Computed properties of Au4BP (P4/mmm)

This crystal was modelled from Ni4BP (P4/mmm) by replacing Ni by Au.

The geometry is from r2SCAN (our DFT code, 500 eV cutoff) under symmetry constraints. Values from PBEsol (our DFT code) follow a separate relaxation.

Computing times, on virtual CPUs of a shared AMD EPYC server
Method | k-points | One run
r2SCAN (our DFT code) | 10×10×7 | 48 s on 1 CPU
PBEsol (our DFT code) | 10×10×7 | 42 s on 1 CPU
mBEEF (VASP) | 10×10×7 | not given
SCAN (GPAW) | 10×10×7 | not given
HSE06 (our DFT code) | 8×8×6 | 34 s on 6 CPUs
HSEsol (our DFT code) | 8×8×6 | 33 s on 6 CPUs
One run is the wall time to compute the 6-atom cell from scratch, at fixed geometry with those k-points, plus any analysis of its bands, orbitals and charges, which differs between methods.

A machine-learned potential finds that this structure, once disturbed, distorts and gains at least 185 meV per atom. The formation energy's elemental references include orthorhombic P. The plasma energy is the unscreened one, from the bands' slopes on the Fermi surface, which was sampled on a fine grid of its own, and not on the k-mesh. It is not the plasmon's energy, which is shifted by transitions between bands. Among metals that have been measured, Drude fits to optical data mostly come within 10% of such values for simple and noble metals. They are up to about 40% lower for transition metals and their compounds, and lower still for strongly correlated ones. The mean over directions is a root mean square. Spin-orbit coupling can matter with Au: in tests on metals with 5d elements, it lowered the plasma energy by 5% typically and 17% at most. The product ρλ of resistivity and mean free path follows from the Fermi surface alone, which was sampled on a fine grid of its own, and not on the k-mesh. It assumes one mean free path λ for all electrons, and gives neither ρ nor λ by itself. The smaller it is, the less resistivity a thin film's or wire's surfaces add. As a guide to real films it is rough: among metals that have been measured, fits to resistivity against thickness match it for some, and are larger for most, at times tenfold. The mean over directions is a harmonic one. Spin-orbit coupling can matter with Au: in tests on W and Pt, it raised ρλ by 10 to 25%.

data_Au4BP
_symmetry_space_group_name_H-M 'P4/mmm'
_symmetry_Int_Tables_number 123
_cell_length_a 4.014
_cell_length_b 4.014
_cell_length_c 6.232
_cell_angle_alpha 90
_cell_angle_beta 90
_cell_angle_gamma 90
loop_
_atom_site_label
_atom_site_fract_x
_atom_site_fract_y
_atom_site_fract_z
B1 0 0 0
P1 0.5 0.5 0.5
Au1 0 0.5 0.2211

Property | r2SCAN | PBEsol
Formation energy (eV/atom) | 0.483 | 0.416
Volume per atom (Å³) | 16.74 | 16.31
Drude plasma energy (mean over directions), in eV | 6.81 | 6.67
Resistivity times mean free path, ρλ (mean over directions), in 10⁻¹⁶ Ω m² | 9.11 | 9.17

It has no band gap in r2SCAN. It has none in HSE06 or HSEsol either.

At 0 K, PBEsol finds it unstable, with imaginary vibration at the zone centre (down to 54i cm⁻¹). In r2SCAN it is unstable against its elements.